Relaxed structures: Ni3Cu5

A uniaxial stress strained Ni3Cu5 along [110]. Positive strain is tensile. The atoms and the rest of the lattice relaxed, so that the only stress is the imposed one.

Ni3Cu5 (P4mm), -1% uniaxial strain along [110], relaxed in r2SCAN (VASP):
{"group": "Cmm2", "cell": {"a": 4.937, "b": 4.985, "c": 7.147}, "sites": [["Cu", "2a", 0, 0, 0.2461], ["Cu", "2b", 0, 0.5, 0.245], ["Cu", "2b", 0, 0.5, 0.7533], ["Cu", "4c", 0.25, 0.25, 0.5025], ["Ni", "2a", 0, 0, 0.7559], ["Ni", "4c", 0.25, 0.25, 0.9973]]}

Ni3Cu5 (P4mm), -1% uniaxial strain along [110], relaxed in PBEsol (GPAW):
{"group": "Cmm2", "cell": {"a": 4.934, "b": 4.979, "c": 7.131}, "sites": [["Cu", "2a", 0, 0, 0.246], ["Cu", "2b", 0, 0.5, 0.2449], ["Cu", "2b", 0, 0.5, 0.7534], ["Cu", "4c", 0.25, 0.25, 0.5025], ["Ni", "2a", 0, 0, 0.7564], ["Ni", "4c", 0.25, 0.25, 0.9972]]}

Ni3Cu5 (P4mm), +1% uniaxial strain along [110], relaxed in r2SCAN (VASP):
{"group": "Cmm2", "cell": {"a": 4.991, "b": 5.037, "c": 7.042}, "sites": [["Cu", "2a", 0, 0, 0.7538], ["Cu", "2b", 0, 0.5, 0.2468], ["Cu", "2b", 0, 0.5, 0.7549], ["Cu", "4c", 0.25, 0.25, 0.4977], ["Ni", "2a", 0, 0, 0.2439], ["Ni", "4c", 0.25, 0.25, 0.0026]]}

Ni3Cu5 (P4mm), +1% uniaxial strain along [110], relaxed in PBEsol (GPAW):
{"group": "Cmm2", "cell": {"a": 4.989, "b": 5.034, "c": 7.023}, "sites": [["Cu", "2a", 0, 0, 0.7541], ["Cu", "2b", 0, 0.5, 0.2466], ["Cu", "2b", 0, 0.5, 0.755], ["Cu", "4c", 0.25, 0.25, 0.4976], ["Ni", "2a", 0, 0, 0.2435], ["Ni", "4c", 0.25, 0.25, 0.0028]]}

Ni3Cu5 (P4mm), +2% uniaxial strain along [110], relaxed in r2SCAN (VASP):
{"group": "Cmm2", "cell": {"a": 4.997, "b": 5.087, "c": 6.984}, "sites": [["Cu", "2a", 0, 0, 0.7541], ["Cu", "2b", 0, 0.5, 0.2467], ["Cu", "2b", 0, 0.5, 0.7549], ["Cu", "4c", 0.25, 0.25, 0.4975], ["Ni", "2a", 0, 0, 0.244], ["Ni", "4c", 0.25, 0.25, 0.0027]]}

Ni3Cu5 (P4mm), +2% uniaxial strain along [110], relaxed in PBEsol (GPAW):
{"group": "Cmm2", "cell": {"a": 4.993, "b": 5.084, "c": 6.969}, "sites": [["Cu", "2a", 0, 0, 0.7542], ["Cu", "2b", 0, 0.5, 0.2466], ["Cu", "2b", 0, 0.5, 0.7549], ["Cu", "4c", 0.25, 0.25, 0.4976], ["Ni", "2a", 0, 0, 0.2434], ["Ni", "4c", 0.25, 0.25, 0.0028]]}

Ni3Cu5 (P4mm), +2% uniaxial strain along [110], other dimensions held, relaxed in r2SCAN (VASP):
{"group": "Cmm2", "cell": {"a": 4.987, "b": 5.087, "c": 7.095}, "sites": [["Cu", "2a", 0, 0, 0.7542], ["Cu", "2b", 0, 0.5, 0.2465], ["Cu", "2b", 0, 0.5, 0.7553], ["Cu", "4c", 0.25, 0.25, 0.4974], ["Ni", "2a", 0, 0, 0.2435], ["Ni", "4c", 0.25, 0.25, 0.0028]]}

Ni3Cu5 (P4mm), +2% uniaxial strain along [110], other dimensions held, relaxed in PBEsol (GPAW):
{"group": "Cmm2", "cell": {"a": 4.984, "b": 5.084, "c": 7.077}, "sites": [["Cu", "2a", 0, 0, 0.7544], ["Cu", "2b", 0, 0.5, 0.2464], ["Cu", "2b", 0, 0.5, 0.7553], ["Cu", "4c", 0.25, 0.25, 0.4974], ["Ni", "2a", 0, 0, 0.2431], ["Ni", "4c", 0.25, 0.25, 0.003]]}
